Relaxed structures: Tl3BS3

In Tl3BS3, one S atom in 12 (site 2 of 2) was replaced by As or Br. All runs used one cell of 28 atoms, in which the atoms and the lattice relaxed.

Tl3BS3 (P21/m), relaxed in rVV10 (our DFT code):
{"group": "P2_1/m", "cell": {"a": 5.483, "b": 9.917, "c": 6.701, "beta": 98.02}, "sites": [["B", "2e", 0.3883, 0.75, 0.2592], ["S", "2e", 0.3267, 0.25, 0.5622], ["S", "4f", 0.2475, 0.5894, 0.1697], ["Tl", "2e", 0.1893, 0.25, 0.0303], ["Tl", "4f", 0.2669, 0.5541, 0.6718]]}

As substituting for S (site 2 of 2) in Tl3BS3 (P21/m), 1 in 12, relaxed in rVV10 (our DFT code):
28
Lattice="-4.6313 0.1061 -5.779 7.8855 0.161 -6.7076 -0.0361 -9.7182 0.1904" pbc="T T T"
Tl 1.247 -0.303 -10.453
Tl 0.839 -4.009 -10.147
S 0.978 -7.047 -9.788
Tl 4.192 -8.752 -8.4
S 3.74 -1.976 -8.431
Tl 3.592 -5.049 -8.25
S 6.627 -0.707 -8.057
B 5.505 -2.16 -8
S 6.204 -3.79 -7.517
B -0.717 -2.554 -7.512
S 0.15 -0.937 -7.548
S 0.207 -4.055 -6.998
Tl 7.008 -7.108 -6.813
Tl 0.778 -7.302 -6.392
Tl 2.323 -2.258 -5.731
S 3.227 -8.823 -5.279
Tl -3.926 -2.345 -5.301
S 3.011 -5.672 -5.108
As -3.108 -8.801 -4.835
B 3.953 -7.214 -4.798
S -3.292 -5.485 -4.581
B -2.29 -6.987 -4.303
Tl -0.409 -0.238 -4.281
Tl -0.762 -3.911 -3.837
S -0.643 -6.912 -3.522
S 2.151 -2.759 -2.211
Tl 2.145 -9.44 -2.082
Tl 2.321 -5.722 -1.971

Br substituting for S (site 2 of 2) in Tl3BS3 (P21/m), 1 in 12, relaxed in rVV10 (our DFT code):
28
Lattice="-4.4842 -0.0141 -6.8028 6.2911 0.0157 -6.7484 -0.0268 -9.9184 -0.0031" pbc="T T T"
Tl -0.013 -4.373 -11.339
Tl -0.01 -0.664 -11.308
S -0.361 -7.473 -10.643
S 3.057 -2.442 -9.722
Tl 2.493 -5.412 -9.07
Tl 2.52 -9.411 -8.903
B -1.028 -2.486 -8.517
B 4.404 -2.459 -8.472
S -0.363 -4.084 -7.9
S 5.082 -4.067 -7.887
S -0.379 -0.904 -7.851
S 5.092 -0.874 -7.849
Tl 5.144 -7.264 -7.178
Tl -0.078 -7.433 -7.094
Tl -3.475 -2.566 -6.553
Tl 1.845 -2.52 -6.523
S 2.072 -9.052 -5.669
S 2.104 -5.87 -5.71
S -3.304 -5.847 -5.655
Br -3.328 -9.116 -5.641
B 2.773 -7.459 -5.072
B -2.512 -7.28 -4.97
Tl -0.766 -4.347 -4.485
Tl -0.572 -0.684 -4.341
S -1.163 -7.464 -3.836
S 2.144 -2.471 -3.003
Tl 1.801 -9.254 -2.278
Tl 1.743 -5.557 -2.29

Br substituting for S (site 2 of 2) in Tl3BS3 (P21/m), 1 in 12, relaxed in r2SCAN+rVV10 (VASP):
28
Lattice="-4.4156 -0.0138 -6.7702 6.1479 0.0112 -6.6851 -0.0223 -9.7686 -0.0057" pbc="T T T"
Tl -0.045 -4.309 -11.258
Tl -0.049 -0.661 -11.239
S -0.367 -7.362 -10.552
S 2.934 -2.411 -9.645
Tl 2.422 -5.34 -9.016
Tl 2.445 -9.271 -8.848
B -1.027 -2.451 -8.465
B 4.273 -2.428 -8.406
S -0.366 -4.037 -7.851
S 4.952 -4.023 -7.83
S -0.381 -0.88 -7.805
S 4.959 -0.852 -7.79
Tl 5.015 -7.151 -7.102
Tl -0.071 -7.318 -7.023
Tl -3.453 -2.531 -6.546
Tl 1.783 -2.485 -6.484
S 2.058 -5.77 -5.662
Br -3.26 -8.982 -5.623
S 2.029 -8.928 -5.627
S -3.25 -5.75 -5.644
B 2.719 -7.348 -5.021
B -2.471 -7.179 -4.959
Tl -0.778 -4.292 -4.456
Tl -0.567 -0.665 -4.29
S -1.146 -7.345 -3.803
S 2.08 -2.437 -2.968
Tl 1.786 -9.117 -2.266
Tl 1.715 -5.47 -2.271
